Cubic Ba2NiMoSe6 from first principles

Ba2NiMoSe6 was derived from Sr2NiMoO6 (Fm-3m) by replacing Sr by Ba, then replacing O by Se.

We optimised the atoms and lattice with plane-wave PBEsol in Quantum ESPRESSO, keeping the symmetry. We then ran revTPSS (VASP) on the result.

Computing times, on virtual CPUs of a shared server
Method | k-points | One run
PBEsol (Quantum ESPRESSO) | 6×6×6 | 4.7 min on 16 CPUs
revTPSS (VASP) | 6×6×6 | not given
One run is the wall time to compute the 10-atom cell from scratch, at fixed geometry with those k-points, plus any analysis of its bands, orbitals and charges, which differs between methods.

A machine-learned potential finds that this structure, once disturbed, distorts and gains at least 91 meV per atom. The density of states is a broadened average over interpolated bands, and can be 20% or more from the value at the Fermi level itself. Bulk Ba2NiMoSe6 was computed with parallel spins. At its relaxed geometry under PBEsol, one antiparallel start ends about 20 meV per magnetic atom higher, and no other order was tried.

The crystal is cubic (Fm-3m). Its primitive cell in extended XYZ format, in Å:
10
Lattice="-3.4768 -3.4768 4.917 -3.4768 3.4768 4.917 -6.9537 0 0" pbc="T T T"
Se -5.178 1.776 4.917
Se -6.954 0 7.428
Se -6.954 0 2.406
Se -8.729 1.776 4.917
Se -8.729 -1.776 4.917
Se -5.178 -1.776 4.917
Ni 0 0 0
Ba -3.477 0 2.458
Ba -10.431 0 7.375
Mo -6.954 0 4.917

Method | Formation energy (eV/atom) | Spin moment per atom (μB) | Volume per atom (Å³) | Density of states at E_F (states/eV per atom)
PBEsol | −0.831 | 0.07 | 23.78 | 0.85
revTPSS | n/a | 0.18 | n/a | 0.75

It has no band gap in PBEsol, and the states at the Fermi level are mainly Se p, Mo d and Ni d.